Relaxed structures: Ti4CN3

In Ti4CN3, every Ti atom was replaced by V, Zr or Hf. Each began in the structure of Ti4CN3, and the atoms and the lattice relaxed within its symmetry.

V4CN3 (Pm-3m), held on the lattice of Ti4CN3, spin-polarized, relaxed in PBE (VASP):
{"group": "Pm-3m", "cell": {"a": 4.268}, "sites": [["C", "1a", 0, 0, 0], ["N", "3c", 0, 0.5, 0.5], ["V", "1b", 0.5, 0.5, 0.5], ["V", "3d", 0, 0, 0.5]]}
